Relaxed structures: Sn3GeO8

In Sn3GeO8, every Sn atom was replaced by Ti, Zr or Hf. Each began in the structure of Sn3GeO8, and the atoms and the lattice relaxed within its symmetry.

Sn3GeO8 (P2/m), relaxed in PBE:
{"group": "P2/m", "cell": {"a": 4.729, "b": 3.168, "c": 9.494, "beta": 90.64}, "sites": [["Ge", "1c", 0, 0, 0.5], ["O", "2m", 0.287, 0, 0.6411], ["O", "2m", 0.3105, 0, 0.1598], ["O", "2n", 0.1828, 0.5, 0.4113], ["O", "2n", 0.1949, 0.5, 0.9002], ["Sn", "1a", 0, 0, 0], ["Sn", "2n", 0.496, 0.5, 0.7391]]}

Ti3GeO8 (P2/m), relaxed in PBE:
{"group": "P2/m", "cell": {"a": 4.611, "b": 2.944, "c": 9.23, "beta": 90.22}, "sites": [["Ge", "1c", 0, 0, 0.5], ["O", "2m", 0.2997, 0, 0.6473], ["O", "2m", 0.3068, 0, 0.1565], ["O", "2n", 0.189, 0.5, 0.4045], ["O", "2n", 0.1965, 0.5, 0.9028], ["Ti", "1a", 0, 0, 0], ["Ti", "2n", 0.4985, 0.5, 0.2543]]}

Hf3GeO8 (P2/m), relaxed in PBE:
{"group": "P2/m", "cell": {"a": 4.774, "b": 3.177, "c": 9.566, "beta": 90.91}, "sites": [["Ge", "1c", 0, 0, 0.5], ["Hf", "1a", 0, 0, 0], ["Hf", "2n", 0.4965, 0.5, 0.7384], ["O", "2m", 0.2844, 0, 0.6389], ["O", "2m", 0.3099, 0, 0.1607], ["O", "2n", 0.1836, 0.5, 0.4092], ["O", "2n", 0.1981, 0.5, 0.9007]]}

Zr3GeO8 (P2/m), held on the lattice of Sn3GeO8, relaxed in PBE:
{"group": "P2/m", "cell": {"a": 4.729, "b": 3.168, "c": 9.494, "beta": 90.64}, "sites": [["Ge", "1c", 0, 0, 0.5], ["O", "2m", 0.2814, 0, 0.638], ["O", "2m", 0.3085, 0, 0.1619], ["O", "2n", 0.183, 0.5, 0.4099], ["O", "2n", 0.2004, 0.5, 0.9015], ["Zr", "1a", 0, 0, 0], ["Zr", "2n", 0.4967, 0.5, 0.7376]]}
